Crystal record: Y2AsSb (P3m1)

This crystal was modelled from Y2AsSb (P63/mmc) by rearranging the As and Sb atoms into a pattern of space group P3m1.

We optimised the atoms and lattice with plane-wave r2SCAN in VASP, keeping the symmetry. For comparison we relaxed it with PBEsol (VASP), the machine-learned potential MACE-MPA-0 and SOGGA (VASP).

Computing times, on virtual CPUs of a shared Intel Xeon server
Method | k-points | One run
r2SCAN (VASP) | 10×10×3 | not given
r2SCAN (GPAW) | 10×10×3 | 10 min on 8 CPUs
PBEsol (VASP) | 10×10×3 | not given
SOGGA (VASP) | 10×10×3 | not given
r2SCAN+rVV10 (VASP) | 10×10×3 | not given
HSE06 (VASP) | 8×8×2 | not given
N12-SX (VASP) | 8×8×2 | not given
MACE-MPA-0 | n/a | under 1 s on 1 CPU
One run is the wall time to compute the 8-atom cell from scratch, at fixed geometry with those k-points, plus any analysis of its bands, orbitals and charges, which differs between methods. HSE06 (VASP) takes its exact exchange from every second k-point along each axis. N12-SX (VASP) takes its exact exchange from every second k-point along each axis.

SOGGA is a GGA for solids, which keeps the gradient expansion to second order. The density of states is a broadened average over interpolated bands, and can be 20% or more from the value at the Fermi level itself.

Trigonal, P3m1 (No. 156), with a = 4.220 Å, c = 14.346 Å
As 1a (0, 0, 0.0052), 1b (1/3, 2/3, 0.2431)
Sb 1a (0, 0, 0.4947), 1c (2/3, 1/3, 0.7570)
Y 1b (1/3, 2/3, 0.6235), 1c (2/3, 1/3, 0.3640), 1c (2/3, 1/3, 0.1199), 1b (1/3, 2/3, 0.8926)

At 0 K, MACE-MPA-0 finds no imaginary vibration in a supercell of 32 atoms.

Formation energy (eV/atom): r2SCAN gives −1.545, PBEsol gives −1.313, MACE-MPA-0 gives −1.293, SOGGA gives −1.285
Volume per atom (Å³): r2SCAN gives 27.65, PBEsol gives 26.58, MACE-MPA-0 gives 27.77, SOGGA gives 26.30
Bulk modulus (GPa): MACE-MPA-0 gives 65
Density of states at E_F (states/eV per atom): r2SCAN gives 0.14, PBEsol gives 0.18, SOGGA gives 0.19

It has no band gap in r2SCAN, and the states at the Fermi level are mainly Y d and Sb p. It has none in HSE06 or N12-SX either.